Relaxed structures: CsKTe3

Films of CsKTe3 with (110) faces were cut to different thicknesses. Each has the bulk's composition, and bare surfaces. Indices refer to the conventional cell of the ordered crystal (Cmc21). The in-plane lattice was held at the bulk's, and all atoms relaxed.

The (110) surface of CsKTe3 (Cmc21), 6.9 Å film, relaxed in PBE (VASP):
10
Lattice="7.4732 0 0 0 8.3642 0 0 0 18.9203" pbc="T T F"
Te 1.955 5.866 6.461
K 5.821 6.666 6.771
Te 0.398 4.102 7.987
Te 5.554 1.388 8.59
Cs 1.78 0.388 8.959
Cs 3.648 4.57 9.961
Te 7.347 5.57 10.331
Te 5.03 8.284 10.933
K 7.08 2.484 12.149
Te 3.473 1.684 12.459

The (110) surface of CsKTe3 (Cmc21), 13.9 Å film, relaxed in PBE (VASP):
20
Lattice="7.4732 0 0 0 8.3642 0 0 0 25.868" pbc="T T F"
Te 1.993 5.898 6.364
K 5.765 6.737 6.827
Te 0.435 4.223 7.96
Cs 1.805 0.452 8.794
Te 5.595 1.389 8.756
Cs 3.628 4.488 10.007
Te 7.316 5.658 10.317
Te 4.966 8.096 10.993
K 6.731 2.642 12.249
Te 3.102 1.419 12.385
Te 5.04 5.601 13.483
K 1.411 6.824 13.619
Te 3.176 3.914 14.875
Te 0.827 1.476 15.551
Cs 4.514 0.306 15.861
Cs 6.337 4.634 17.074
Te 2.548 5.571 17.112
Te 0.234 0.041 17.908
K 2.377 2.555 19.041
Te 6.149 1.716 19.504

The (110) surface of CsKTe3 (Cmc21), 20.8 Å film, relaxed in PBE (VASP):
30
Lattice="7.4732 0 0 0 8.3642 0 0 0 32.8157" pbc="T T F"
Te 2.005 5.913 6.345
K 5.791 6.764 6.796
Te 0.446 4.247 7.952
Te 5.619 1.411 8.742
Cs 1.829 0.473 8.766
Cs 3.651 4.507 9.981
Te 7.331 5.685 10.31
Te 4.98 8.127 10.983
K 6.794 2.65 12.253
Te 3.105 1.443 12.366
Te 5.055 5.602 13.438
K 1.386 6.872 13.618
Te 3.174 3.982 14.865
Te 0.846 1.421 15.681
Cs 4.527 0.315 15.786
Cs 6.329 4.497 17.03
Te 2.537 5.603 17.135
Te 0.209 8.164 17.951
K 1.997 2.69 19.198
Te 5.801 1.42 19.378
Te 0.278 5.625 20.45
K 4.062 6.832 20.563
Te 5.876 3.945 21.833
Te 3.525 1.503 22.506
Cs 7.205 0.325 22.835
Cs 1.554 4.655 24.049
Te 5.237 5.593 24.074
Te 2.937 0.065 24.864
K 5.065 2.582 26.019
Te 1.378 1.731 26.47
